Relaxed structures: AlGaN2

In AlGaN2, a fraction x of the Ga atoms was replaced by In. Every composition used one cell of 12 atoms with 3 of these sites, and the atoms and the lattice relaxed.

Al3InGa2N6 (P1), relaxed in PBE:
12
Lattice="-0.0019 0.0017 -5.2251 4.8457 2.7992 0.0009 -0.0025 -5.5941 0.0018" pbc="T T T"
N 3.359 -3.605 -3.328
N 1.653 -1.106 -3.329
N 4.676 -0.877 -3.259
Al 3.217 -1.87 -2.623
Ga 0.001 -1.85 -2.621
In 1.628 0.927 -2.637
N 3.182 -1.89 -0.698
N 4.844 0.986 -0.631
N 1.659 0.907 -0.444
Al 3.259 -3.696 -0.002
Al 1.622 -0.977 -0.003
Ga 4.797 -0.915 -0.002
